PdCo2NiGe2 (P-6m2)

The starting structure is that of Co2Ge (P6_3/mmc), with 1/4 of the Co replaced by Pd and 1/4 of the Co replaced by Ni in one ordered arrangement.

The geometry is from r2SCAN (our DFT code, 500 eV cutoff) under symmetry constraints. Values from the hybrid HSE06 (our DFT code) and PBEsol (our DFT code) follow a separate relaxation.

Computing times, on virtual CPUs of a shared Intel Xeon server
Method | k-points | One run
r2SCAN (our DFT code) | 10×10×7 | 2.8 min on 2 CPUs
r2SCAN (VASP) | 10×10×7 | not given
PBEsol (our DFT code) | 10×10×7 | 2.1 min on 2 CPUs
v2-sregTM (VASP) | 10×10×7 | not given
r2SCAN+rVV10 (our DFT code) | 10×10×7 | 2.2 min on 1 CPU
HSE06 (our DFT code) | 8×8×6 | 3.1 min on 8 CPUs
One run is the wall time to compute the 6-atom cell from scratch, at fixed geometry with those k-points, plus any analysis of its bands, orbitals and charges, which differs between methods.

A machine-learned potential finds that this structure, once disturbed, distorts and gains at least 72 meV per atom. r2SCAN tends to overstate a metal's moments. HSE06 tends to make a metal's bands too wide and its moments too large, so a GGA is often nearer to measurement. The density of states is a broadened average over interpolated bands, and can be 20% or more from the value at the Fermi level itself. Bulk PdCo2NiGe2 was computed with parallel spins. At its relaxed geometry under PBEsol, one antiparallel start ends about 25 meV per magnetic atom lower, so the moment, gap and stability given are not the ground state's. That test may not hold for r2SCAN, which finds much larger moments.

The crystal is hexagonal, P-6m2 (No. 187), with a = 4.145 Å, c = 5.144 Å. Its sites are Co 2g (0, 0, 0.238); Ni 1e (2/3, 1/3, 0); Ge 1c (1/3, 2/3, 0), 1f (2/3, 1/3, 1/2); Pd 1d (1/3, 2/3, 1/2).

Formation energy (eV/atom): r2SCAN gives −0.066, HSE06 gives −0.278, PBEsol gives −0.154
Spin moment per atom (μB): r2SCAN gives 0.52, HSE06 gives 0.59, PBEsol gives 0.14
Volume per atom (Å³): r2SCAN gives 12.76, HSE06 gives 13.17, PBEsol gives 12.22
Density of states at E_F (states/eV per atom): r2SCAN gives 0.40, HSE06 gives 0.27, PBEsol gives 0.76

It has no band gap in r2SCAN. It has none in HSE06 either. RPA@PBEsol in the program VASP has no result, as its orbitals don't keep the cell's spin state.

At 0 K, the machine-learned potential SevenNet-0 finds it unstable against strain.